Orthorhombic MnFeCo2Pd2Ni2 from first principles

MnFeCo2Pd2Ni2 was modelled from FeCoPdNi (Pmmm; itself made from Ni3Fe by substitution) by making a 1 + 1 superlattice of Fe and Mn (001) planes ({001} on the underlying tetragonal axes).

We optimised the atoms and lattice with plane-wave PBEsol in VASP, keeping the symmetry. We then ran r2SCAN+rVV10 (VASP) on the result. For comparison we relaxed it with the machine-learned potential SevenNet-l3i5.

Computing times, on virtual CPUs of a shared server
Method | k-points | One run
PBEsol (VASP) | 11×11×6 | 3.2 min on 12 CPUs
r2SCAN+rVV10 (VASP) | 11×11×6 | 35 min on 16 CPUs
SevenNet-l3i5 | n/a | 1.8 s on 1 CPU
One run is the wall time to compute the 8-atom cell from scratch, at fixed geometry with those k-points, plus any analysis of its bands, orbitals and charges, which differs between methods.

The formation energy's elemental references include antiferromagnetic fcc Mn. The spins were started parallel, and another order may lie lower.

Property | Method and value
Formation energy (eV/atom) | PBEsol gives 0.000, SevenNet-l3i5 gives 0.026
Spin moment per atom (μB) | PBEsol gives 1.39, r2SCAN+rVV10 gives 1.56
Volume per atom (Å³) | PBEsol gives 11.89, SevenNet-l3i5 gives 12.41
Bulk modulus (GPa) | SevenNet-l3i5 gives 163

It has no band gap in PBEsol.

At 0 K, SevenNet-l3i5 finds it unstable, with imaginary vibration in a supercell of 32 atoms (down to 59i cm⁻¹).

The crystal is orthorhombic (Pmmm). Its primitive cell in JSON:
{"lattice_angstrom": [[3.5789, 0.0, 0.0], [0.0, 3.6007, 0.0], [0.0, 0.0, 7.38]], "species": ["Mn", "Fe", "Co", "Co", "Ni", "Ni", "Pd", "Pd"], "fractional": [[0.0, 0.0, 0.0], [0.0, 0.0, 0.5], [0.5, 0.5, 0.0], [0.5, 0.5, 0.5], [0.5, 0.0, 0.2548], [0.5, 0.0, 0.7452], [0.0, 0.5, 0.2522], [0.0, 0.5, 0.7478]]}